Relaxed structures: Fe6Al2B

One point defect at a time was put into Fe6Al2B: Fe vacancy (14-fold site); Al-on-Fe antisite (14-fold site); Fe vacancy (13-fold site). The perfect cell has 27 atoms. Its lattice was held, and the atoms relaxed.

Fe6Al2B (P-62m), spin-polarized, relaxed in r2SCAN:
{"group": "P-62m", "cell": {"a": 6.439, "c": 2.886}, "sites": [["Al", "2c", "1/3", "2/3", 0], ["B", "1b", 0, 0, 0.5], ["Fe", "3f", 0, 0.2392, 0], ["Fe", "3g", 0, 0.6387, 0.5]]}

A neutral Fe vacancy (14-fold site) in Fe6Al2B (P-62m), 27-atom cell, spin-polarized, relaxed in r2SCAN:
{"group": "Amm2", "cell": {"a": 8.658, "b": 11.153, "c": 6.439}, "sites": [["Al", "4d", 0, 0.1553, 0.4885], ["Al", "8f", 0.3319, 0.1633, 0.4977], ["B", "2b", 0.5, 0, 0.9984], ["B", "4c", 0.1585, 0, 0.008], ["Fe", "2b", 0.5, 0, 0.6468], ["Fe", "4c", 0.169, 0, 0.6505], ["Fe", "4c", 0.3325, 0, 0.2357], ["Fe", "4d", 0, 0.1217, 0.8838], ["Fe", "4e", 0.5, 0.1819, 0.1806], ["Fe", "8f", 0.1653, 0.1833, 0.1758], ["Fe", "8f", 0.3314, 0.1205, 0.8823]]}

A neutral Fe vacancy (14-fold site) in Fe6Al2B (P-62m), 27-atom cell, spin-polarized, relaxed in PBEsol:
{"group": "Amm2", "cell": {"a": 8.418, "b": 11.017, "c": 6.361}, "sites": [["Al", "4d", 0, 0.1535, 0.4869], ["Al", "8f", 0.3308, 0.1639, 0.4968], ["B", "2b", 0.5, 0, 0.0019], ["B", "4c", 0.1573, 0, 0.0131], ["Fe", "2b", 0.5, 0, 0.6376], ["Fe", "4c", 0.1693, 0, 0.6486], ["Fe", "4c", 0.3319, 0, 0.2354], ["Fe", "4d", 0, 0.1212, 0.8843], ["Fe", "4e", 0.5, 0.1866, 0.1834], ["Fe", "8f", 0.1636, 0.1851, 0.1749], ["Fe", "8f", 0.3321, 0.1194, 0.8832]]}

A neutral Al-on-Fe antisite (14-fold site) in Fe6Al2B (P-62m), 27-atom cell, spin-polarized, relaxed in r2SCAN:
{"group": "Amm2", "cell": {"a": 8.658, "b": 11.153, "c": 6.439}, "sites": [["Al", "2a", 0, 0, 0.2498], ["Al", "4d", 0, 0.1738, 0.5083], ["Al", "8f", 0.334, 0.1662, 0.4994], ["B", "2b", 0.5, 0, 0.9994], ["B", "4c", 0.1722, 0, 0.9895], ["Fe", "2b", 0.5, 0, 0.6401], ["Fe", "4c", 0.1661, 0, 0.6347], ["Fe", "4c", 0.3332, 0, 0.2384], ["Fe", "4d", 0, 0.1167, 0.8846], ["Fe", "4e", 0.5, 0.1812, 0.1803], ["Fe", "8f", 0.1696, 0.1809, 0.1822], ["Fe", "8f", 0.3342, 0.1207, 0.8782]]}

A neutral Al-on-Fe antisite (14-fold site) in Fe6Al2B (P-62m), 27-atom cell, spin-polarized, relaxed in PBEsol:
{"group": "Amm2", "cell": {"a": 8.418, "b": 11.017, "c": 6.361}, "sites": [["Al", "2a", 0, 0, 0.2523], ["Al", "4d", 0, 0.1757, 0.5111], ["Al", "8f", 0.3328, 0.1674, 0.5008], ["B", "2b", 0.5, 0, 0.9972], ["B", "4c", 0.1721, 0, 0.987], ["Fe", "2b", 0.5, 0, 0.6283], ["Fe", "4c", 0.1653, 0, 0.6276], ["Fe", "4c", 0.3339, 0, 0.2359], ["Fe", "4d", 0, 0.1161, 0.8832], ["Fe", "4e", 0.5, 0.1846, 0.1851], ["Fe", "8f", 0.1693, 0.1799, 0.187], ["Fe", "8f", 0.3351, 0.12, 0.8778]]}

A neutral Fe vacancy (13-fold site) in Fe6Al2B (P-62m), 27-atom cell, spin-polarized, relaxed in r2SCAN:
{"group": "Amm2", "cell": {"a": 8.658, "b": 11.153, "c": 6.439}, "sites": [["Al", "4e", 0.5, 0.163, 0.4958], ["Al", "8f", 0.1588, 0.1584, 0.5025], ["B", "2a", 0, 0, 0.0115], ["B", "4c", 0.3339, 0, 0.9941], ["Fe", "2b", 0.5, 0, 0.2315], ["Fe", "4c", 0.1717, 0, 0.2352], ["Fe", "4c", 0.3326, 0, 0.6468], ["Fe", "4d", 0, 0.1819, 0.1799], ["Fe", "4e", 0.5, 0.1225, 0.8812], ["Fe", "8f", 0.163, 0.1198, 0.8837], ["Fe", "8f", 0.332, 0.1845, 0.1788]]}

A neutral Fe vacancy (13-fold site) in Fe6Al2B (P-62m), 27-atom cell, spin-polarized, relaxed in PBEsol:
{"group": "Amm2", "cell": {"a": 8.418, "b": 11.017, "c": 6.361}, "sites": [["Al", "4e", 0.5, 0.1639, 0.4953], ["Al", "8f", 0.1591, 0.1559, 0.5026], ["B", "2a", 0, 0, 0.0128], ["B", "4c", 0.3331, 0, 0.9951], ["Fe", "2b", 0.5, 0, 0.2325], ["Fe", "4c", 0.172, 0, 0.2321], ["Fe", "4c", 0.3339, 0, 0.6416], ["Fe", "4d", 0, 0.1877, 0.1833], ["Fe", "4e", 0.5, 0.1211, 0.8819], ["Fe", "8f", 0.1617, 0.1205, 0.8838], ["Fe", "8f", 0.3302, 0.1871, 0.1797]]}
